Relaxed structures: LuLaRu6Si4

Biaxial strain was applied to LuLaRu6Si4 in the (0001) plane. Positive strain is tensile. The atoms and the rest of the lattice relaxed, so that the only stress is the imposed one.

LuLaRu6Si4 (P6/mmm), unstable to distortion according to a learned potential, relaxed in PBEsol (GPAW):
{"group": "P6/mmm", "cell": {"a": 5.517, "c": 7.272}, "sites": [["La", "1b", 0, 0, 0.5], ["Lu", "1a", 0, 0, 0], ["Ru", "6i", 0, 0.5, 0.2471], ["Si", "2c", "1/3", "2/3", 0], ["Si", "2d", "1/3", "2/3", 0.5]]}

LuLaRu6Si4 (P6/mmm), -1% biaxial strain in the (0001) plane, relaxed in r2SCAN (VASP):
{"group": "P6/mmm", "cell": {"a": 5.518, "c": 7.29}, "sites": [["La", "1b", 0, 0, 0.5], ["Lu", "1a", 0, 0, 0], ["Ru", "6i", 0, 0.5, 0.2468], ["Si", "2c", "1/3", "2/3", 0], ["Si", "2d", "1/3", "2/3", 0.5]]}

LuLaRu6Si4 (P6/mmm), -1% biaxial strain in the (0001) plane, relaxed in PBEsol (GPAW):
{"group": "P6/mmm", "cell": {"a": 5.462, "c": 7.33}, "sites": [["La", "1b", 0, 0, 0.5], ["Lu", "1a", 0, 0, 0], ["Ru", "6i", 0, 0.5, 0.2472], ["Si", "2c", "1/3", "2/3", 0], ["Si", "2d", "1/3", "2/3", 0.5]]}

LuLaRu6Si4 (P6/mmm), -2% biaxial strain in the (0001) plane, relaxed in r2SCAN (VASP):
{"group": "P6/mmm", "cell": {"a": 5.462, "c": 7.35}, "sites": [["La", "1b", 0, 0, 0.5], ["Lu", "1a", 0, 0, 0], ["Ru", "6i", 0, 0.5, 0.2469], ["Si", "2c", "1/3", "2/3", 0], ["Si", "2d", "1/3", "2/3", 0.5]]}

LuLaRu6Si4 (P6/mmm), -2% biaxial strain in the (0001) plane, relaxed in PBEsol (GPAW):
{"group": "P6/mmm", "cell": {"a": 5.407, "c": 7.389}, "sites": [["La", "1b", 0, 0, 0.5], ["Lu", "1a", 0, 0, 0], ["Ru", "6i", 0, 0.5, 0.2472], ["Si", "2c", "1/3", "2/3", 0], ["Si", "2d", "1/3", "2/3", 0.5]]}

LuLaRu6Si4 (P6/mmm), -3% biaxial strain in the (0001) plane, relaxed in r2SCAN (VASP):
{"group": "P6/mmm", "cell": {"a": 5.406, "c": 7.408}, "sites": [["La", "1b", 0, 0, 0.5], ["Lu", "1a", 0, 0, 0], ["Ru", "6i", 0, 0.5, 0.2469], ["Si", "2c", "1/3", "2/3", 0], ["Si", "2d", "1/3", "2/3", 0.5]]}

LuLaRu6Si4 (P6/mmm), -3% biaxial strain in the (0001) plane, relaxed in PBEsol (GPAW):
{"group": "P6/mmm", "cell": {"a": 5.352, "c": 7.46}, "sites": [["La", "1b", 0, 0, 0.5], ["Lu", "1a", 0, 0, 0], ["Ru", "6i", 0, 0.5, 0.2473], ["Si", "2c", "1/3", "2/3", 0], ["Si", "2d", "1/3", "2/3", 0.5]]}

LuLaRu6Si4 (P6/mmm), -3% biaxial strain in the (0001) plane, other dimensions held, relaxed in r2SCAN (VASP):
{"group": "P6/mmm", "cell": {"a": 5.406, "c": 7.227}, "sites": [["La", "1b", 0, 0, 0.5], ["Lu", "1a", 0, 0, 0], ["Ru", "6i", 0, 0.5, 0.247], ["Si", "2c", "1/3", "2/3", 0], ["Si", "2d", "1/3", "2/3", 0.5]]}

LuLaRu6Si4 (P6/mmm), -3% biaxial strain in the (0001) plane, other dimensions held, relaxed in PBEsol (GPAW):
{"group": "P6/mmm", "cell": {"a": 5.352, "c": 7.272}, "sites": [["La", "1b", 0, 0, 0.5], ["Lu", "1a", 0, 0, 0], ["Ru", "6i", 0, 0.5, 0.2473], ["Si", "2c", "1/3", "2/3", 0], ["Si", "2d", "1/3", "2/3", 0.5]]}
